Relaxed structures: InVO4

Superlattices of InVO4 and GaVO4 were built with (001) interfaces. Each has n planes of In and then n of Ga, and n was varied. Each stands free: its atoms and lattice relaxed, so the two kinds of layer share one in-plane lattice. The two pure crystals are given unstrained, in the same structure.

InVO4 (P2/c), relaxed in r2SCAN (VASP):
{"group": "P2/c", "cell": {"a": 4.745, "b": 5.635, "c": 4.953, "beta": 92.21}, "sites": [["In", "2e", 0, 0.1992, 0.75], ["O", "4g", 0.251, 0.124, 0.1117], ["O", "4g", 0.2902, 0.4035, 0.5456], ["V", "2f", 0.5, 0.3213, 0.25]]}

InVO4 (P2/c), relaxed in BEEF-vdW (VASP):
{"group": "P2/c", "cell": {"a": 4.802, "b": 5.751, "c": 5.014, "beta": 91.9}, "sites": [["In", "2e", 0, 0.2013, 0.75], ["O", "4g", 0.2524, 0.1254, 0.1106], ["O", "4g", 0.2909, 0.4028, 0.5444], ["V", "2f", 0.5, 0.3187, 0.25]]}

InGaV2O8 (P2), 1 + 1 superlattice, relaxed in PBEsol (VASP):
{"group": "P2", "cell": {"a": 4.586, "b": 5.575, "c": 4.85, "beta": 91.18}, "sites": [["Ga", "1a", 0, 0.1917, 0], ["In", "1b", 0, 0.8137, 0.5], ["O", "2e", 0.2436, 0.1307, 0.3386], ["O", "2e", 0.2452, 0.8824, 0.8689], ["O", "2e", 0.2711, 0.3894, 0.8089], ["O", "2e", 0.3005, 0.5965, 0.3073], ["V", "1c", 0.5, 0.6773, 0], ["V", "1d", 0.5, 0.3196, 0.5]]}

InGaV2O8 (P2), 1 + 1 superlattice, relaxed in BEEF-vdW (VASP):
{"group": "P2", "cell": {"a": 4.651, "b": 5.702, "c": 4.913, "beta": 91.1}, "sites": [["Ga", "1a", 0, 0.1996, 0], ["In", "1b", 0, 0.8126, 0.5], ["O", "2e", 0.2455, 0.1313, 0.3373], ["O", "2e", 0.2473, 0.8791, 0.8662], ["O", "2e", 0.2706, 0.3874, 0.8062], ["O", "2e", 0.3006, 0.5968, 0.3054], ["V", "1c", 0.5, 0.6807, 0], ["V", "1d", 0.5, 0.3178, 0.5]]}

InGaV2O8 (P2), 1 + 1 superlattice, relaxed in HSE06 (VASP):
{"group": "P2", "cell": {"a": 4.584, "b": 5.582, "c": 4.834, "beta": 91.22}, "sites": [["Ga", "1a", 0, 0.1976, 0], ["In", "1b", 0, 0.8111, 0.5], ["O", "2e", 0.246, 0.132, 0.3393], ["O", "2e", 0.2472, 0.8795, 0.8676], ["O", "2e", 0.271, 0.3877, 0.806], ["O", "2e", 0.3014, 0.5975, 0.3049], ["V", "1c", 0.5, 0.6803, 0], ["V", "1d", 0.5, 0.3176, 0.5]]}

InGaV2O8 (P-1), 2 + 2 superlattice, relaxed in PBEsol (VASP):
{"group": "P-1", "cell": {"a": 4.602, "b": 5.594, "c": 9.721, "alpha": 91.27, "beta": 91.59, "gamma": 93.85}, "sites": [["Ga", "2i", 0.0036, 0.804, 0.3706], ["In", "2i", 0.0019, 0.814, 0.8641], ["O", "2i", 0.2369, 0.8646, 0.5436], ["O", "2i", 0.2389, 0.1023, 0.3169], ["O", "2i", 0.2452, 0.1396, 0.7897], ["O", "2i", 0.2494, 0.5937, 0.2755], ["O", "2i", 0.259, 0.8779, 0.0551], ["O", "2i", 0.2848, 0.3992, 0.0237], ["O", "2i", 0.2877, 0.3879, 0.5375], ["O", "2i", 0.3169, 0.6135, 0.7742], ["V", "2i", 0.4695, 0.6707, 0.129], ["V", "2i", 0.4816, 0.6862, 0.6163]]}

InGaV2O8 (P-1), 2 + 2 superlattice, relaxed in BEEF-vdW (VASP):
{"group": "P-1", "cell": {"a": 4.743, "b": 5.873, "c": 9.893, "alpha": 91.98, "beta": 90.98, "gamma": 98.93}, "sites": [["Ga", "2i", 0.0092, 0.7923, 0.3587], ["In", "2i", 0.0106, 0.8131, 0.8536], ["O", "2i", 0.2218, 0.0979, 0.3203], ["O", "2i", 0.2378, 0.5958, 0.2655], ["O", "2i", 0.2463, 0.1459, 0.7934], ["O", "2i", 0.2541, 0.8463, 0.5348], ["O", "2i", 0.2678, 0.866, 0.0491], ["O", "2i", 0.2864, 0.3905, 0.0285], ["O", "2i", 0.2871, 0.3848, 0.5419], ["O", "2i", 0.32, 0.6285, 0.7673], ["V", "2i", 0.45, 0.674, 0.1211], ["V", "2i", 0.4712, 0.6897, 0.6102]]}

InGaV2O8 (P-1), 2 + 2 superlattice, relaxed in HSE06 (VASP):
{"group": "P-1", "cell": {"a": 4.708, "b": 5.812, "c": 9.688, "alpha": 91.41, "beta": 91.06, "gamma": 100.0}, "sites": [["Ga", "2i", 0.0156, 0.786, 0.3554], ["In", "2i", 0.0176, 0.802, 0.849], ["O", "2i", 0.2168, 0.097, 0.3211], ["O", "2i", 0.2357, 0.5888, 0.2641], ["O", "2i", 0.2437, 0.1445, 0.7946], ["O", "2i", 0.2616, 0.8375, 0.5334], ["O", "2i", 0.2753, 0.8571, 0.0465], ["O", "2i", 0.2856, 0.3827, 0.542], ["O", "2i", 0.2859, 0.3873, 0.0278], ["O", "2i", 0.327, 0.624, 0.7673], ["V", "2i", 0.4575, 0.6732, 0.1193], ["V", "2i", 0.4784, 0.688, 0.6091]]}

GaVO4 (P2/c), relaxed in BEEF-vdW (VASP):
{"group": "P2/c", "cell": {"a": 4.505, "b": 5.576, "c": 4.822, "beta": 90.55}, "sites": [["Ga", "2e", 0, 0.1814, 0.75], ["O", "4g", 0.2398, 0.1231, 0.0935], ["O", "4g", 0.2787, 0.3889, 0.5654], ["V", "2f", 0.5, 0.3198, 0.25]]}
